Relaxed structures: Na3Bi

Superlattices of Na3Bi and Na3P were built with (0001) interfaces. Each has n planes of Bi and then n of P, and n was varied. Each stands free: its atoms and lattice relaxed, so the two kinds of layer share one in-plane lattice. The two pure crystals are given unstrained, in the same structure.

Na6BiP (P-6m2), 1 + 1 superlattice, relaxed in PBEsol (VASP):
{"group": "P-6m2", "cell": {"a": 5.181, "c": 9.203}, "sites": [["Bi", "1c", "1/3", "2/3", 0], ["Na", "1a", 0, 0, 0], ["Na", "1b", 0, 0, 0.5], ["Na", "2h", "1/3", "2/3", 0.3413], ["Na", "2i", "2/3", "1/3", 0.1831], ["P", "1f", "2/3", "1/3", 0.5]]}

Na6BiP (P-6m2), 3 + 3 superlattice, relaxed in PBEsol (VASP):
{"group": "P-6m2", "cell": {"a": 5.187, "c": 27.61}, "sites": [["Bi", "1f", "2/3", "1/3", 0.5], ["Bi", "2h", "1/3", "2/3", 0.3247], ["Na", "1a", 0, 0, 0], ["Na", "1b", 0, 0, 0.5], ["Na", "2g", 0, 0, 0.1584], ["Na", "2g", 0, 0, 0.3243], ["Na", "2h", "1/3", "2/3", 0.1022], ["Na", "2h", "1/3", "2/3", 0.2097], ["Na", "2h", "1/3", "2/3", 0.4414], ["Na", "2i", "2/3", "1/3", 0.0549], ["Na", "2i", "2/3", "1/3", 0.2627], ["Na", "2i", "2/3", "1/3", 0.3821], ["P", "1c", "1/3", "2/3", 0], ["P", "2i", "2/3", "1/3", 0.1583]]}
